Computed properties of Lu2Sc2As3P (I4/mmm)

This crystal was built from ScP (Fm-3m) by replacing 50% of the Sc by Lu in an ordered pattern, then replacing 75% of the P by As in an ordered pattern.

Method
Structure relaxed by PBE in the program VASP. Relaxed separately: the machine-learned potential PET-MAD-S 1.6.

Computing times, on virtual CPUs of a shared server
Method | k-points | One run
PBE (VASP) | 8×8×8 | 5.7 min on 1 CPU
PET-MAD-S 1.6 | n/a | under 1 s on 1 CPU
One run is the wall time to compute the 8-atom cell from scratch, at fixed geometry with those k-points, plus any analysis of its bands, orbitals and charges, which differs between methods.

The density of states is a broadened average over interpolated bands, and can be 20% or more from the value at the Fermi level itself. The formation energy's elemental references include orthorhombic P.

Structure
{"space_group": "I4/mmm (No. 139)", "abc_angstrom": [5.57, 5.57, 11.096], "angles": [90, 90, 90], "sites": [["As", "2b", 0, 0, 0.5], ["P", "2a", 0, 0, 0], ["As", "4d", 0, 0.5, 0.25], ["Lu", "4e", 0, 0, 0.2456], ["Sc", "4c", 0, 0.5, 0]]}

Properties
Formation energy (eV/atom): PBE gives −1.424, PET-MAD-S 1.6 gives −1.670
Volume per atom (Å³): PBE gives 21.52, PET-MAD-S 1.6 gives 21.21
Bulk modulus (GPa): PET-MAD-S 1.6 gives 89
Density of states within 0.4 eV of E_F (states/eV per atom): PBE gives 0.14

It has no band gap in PBE, and the states at the Fermi level are mainly Sc d, As p and Lu d.

Stability
At 0 K, PET-MAD-S 1.6 finds no imaginary vibration in a supercell of 64 atoms. Its PBE energy of mixing from LuScP2 and LuScAs2 in the P4/mmm structure is +11 meV/atom.